Relaxed structures: GeSiCSn

In GeSiCSn, every Si atom was replaced by Hf or Pb. Each began in the structure of GeSiCSn, and the atoms and the lattice relaxed within its symmetry.

GeSiCSn (R3m), unstable to distortion according to a learned potential, relaxed in PBEsol (VASP):
{"group": "R3m", "cell": {"a": 3.314, "c": 44.854}, "sites": [["C", "3a", 0, 0, 0.2541], ["C", "3a", 0, 0, 0.9894], ["Ge", "3a", 0, 0, 0.5138], ["Ge", "3a", 0, 0, 0.7238], ["Si", "3a", 0, 0, 0.2132], ["Si", "3a", 0, 0, 0.6688], ["Sn", "3a", 0, 0, 0.4465], ["Sn", "3a", 0, 0, 0.9404]]}

GeHfCSn (R3m), unstable to distortion according to a learned potential, relaxed in PBEsol (VASP):
{"group": "R3m", "cell": {"a": 3.427, "c": 46.2}, "sites": [["C", "3a", 0, 0, 0.0109], ["C", "3a", 0, 0, 0.7422], ["Ge", "3a", 0, 0, 0.2686], ["Ge", "3a", 0, 0, 0.498], ["Hf", "3a", 0, 0, 0.3266], ["Hf", "3a", 0, 0, 0.7878], ["Sn", "3a", 0, 0, 0.0583], ["Sn", "3a", 0, 0, 0.5576]]}

GePbCSn (R3m), unstable to distortion according to a learned potential, relaxed in PBEsol (VASP):
{"group": "R3m", "cell": {"a": 3.584, "c": 48.035}, "sites": [["C", "3a", 0, 0, 0.2641], ["C", "3a", 0, 0, 0.9905], ["Ge", "3a", 0, 0, 0.4935], ["Ge", "3a", 0, 0, 0.7324], ["Pb", "3a", 0, 0, 0.2145], ["Pb", "3a", 0, 0, 0.6744], ["Sn", "3a", 0, 0, 0.436], ["Sn", "3a", 0, 0, 0.9445]]}
